Ca3NiO4F (I4/mcm)

The starting structure is that of Sr3AlO4F (I4/mcm), with Al replaced by Ni, and Sr replaced by Ca.

VASP relaxed the atoms and the lattice in PBE+U, with PBE PAW potentials (O, F, Ca_pv, Ni_pv), a 520 eV cutoff, Gaussian smearing of 0.05 eV, U = 6.2 eV on Ni d and 5×5×5 k-points along the computed cell's own vectors. r2SCAN was run once at that geometry, with no U, from the same starting spins. The spins are collinear and spin–orbit coupling is left out, so no moment has an orbital part. An atom's moment is the part within a sphere round it, so the atoms' moments needn't add up to the cell's. In a test, such moments on V to Ni lay typically 0.2 to 0.4 μB from measured ordered moments. In a test, a search of spin orders like the one below ended with antiparallel spins for three in four known antiferromagnets, and with parallel ones for seven in eight ferromagnets.

Computing times, on virtual CPUs of a shared server
Method | k-points | Work | Runs | Total CPU time
PBE+U (VASP) | 5×5×5 | 1 cell of 18 atoms, relaxed | 10 | 3.7 h
r2SCAN (VASP) | 5×5×5 | 1 cell of 18 atoms, fixed geometry | 1 | 72 min
A total includes any relaxation, mostly from another method's geometry, and further runs for band edges, spin states, other properties or references, whose cells and meshes can differ.

The PBE+U formation energy is against the pure elements, each relaxed by the same method but with no U on Ni. It includes the fitted corrections of Wang et al. (2021) that the Materials Project uses: −0.687 eV for each O, −0.462 eV for each F and −2.541 eV for each Ni. In a test on known compounds, such values lay typically 0.05 eV per atom from measured enthalpies, and over 0.18 in one case of ten. It doesn't show whether the crystal is stable against other compounds.

Net spin moment of the 18-atom cell: PBE+U gives 0.00 μB, r2SCAN gives 0.00 μB
Formation energy: PBE+U gives −2.742 eV/atom
Volume: PBE+U gives 12.65 Å³ per atom

In PBE+U the state given has antiparallel spins that cancel, and a gap at the computed k-points. Its spins started with sizes of 1 μB on Ni. The crystal was first relaxed from a start with parallel spins, and one other pattern of signs was then tried at that geometry. That lay 7 meV per atom of Ni below the first state, so it was relaxed in its turn and is the one given. The first had parallel spins, with a net moment of 6.00 μB for this cell. So small a difference leaves the true order open. The relaxation kept the symmetry of the atoms and their starting spins. Any distortions of under 0.02 Å were then averaged out.

The crystal is tetragonal (I4/mcm). Its 18-atom cell in extended XYZ format, in Å:
18
Lattice="-3.2075 3.2075 5.5336 3.2075 -3.2075 5.5336 3.2075 3.2075 -5.5336" pbc="T T T"
O 2.227 -0.981 7.085
O 2.227 -0.981 3.983
O 0.981 4.188 -1.551
O 2.227 0.981 -1.551
O 0.981 2.227 3.983
O 0.981 2.227 7.085
O 2.227 0.981 1.551
O 0.981 4.188 1.551
F 0 0 5.534
F 0 0 0
Ca -1.064 2.144 5.534
Ca 1.064 2.144 0
Ca 2.144 1.064 5.534
Ca 4.271 1.064 0
Ca 0 0 2.767
Ca 0 0 8.3
Ni 0 3.208 2.767
Ni 3.208 0 2.767

Spin moments in μB, in the same order of atoms:
PBE+U: 0.18 −0.18 −0.18 0.18 0.18 −0.18 −0.18 0.18 0.00 0.00 0.00 0.00 0.00 0.00 0.00 0.00 2.04 −2.04
r2SCAN: 0.22 −0.22 −0.22 0.22 0.22 −0.22 −0.22 0.22 0.00 0.00 0.00 0.00 0.00 0.00 0.00 0.00 1.88 −1.88